Relaxed structures: SnPtS2Se2

Sheets with different numbers of (100) layers were taken from layered SnPtS2Se2, stacked as in the bulk. Indices refer to the conventional cell of the ordered crystal (P2/m). Each sheet stands free in vacuum, and its atoms and in-plane lattice relaxed.

SnPtS2Se2 (P2/m), relaxed in PBE+D3(BJ) (GPAW):
{"group": "P2/m", "cell": {"a": 5.398, "b": 3.735, "c": 6.401, "beta": 91.08}, "sites": [["Pt", "1a", 0, 0, 0], ["S", "2m", 0.251, 0, 0.6935], ["Se", "2n", 0.2634, 0.5, 0.1516], ["Sn", "1f", 0, 0.5, 0.5]]}
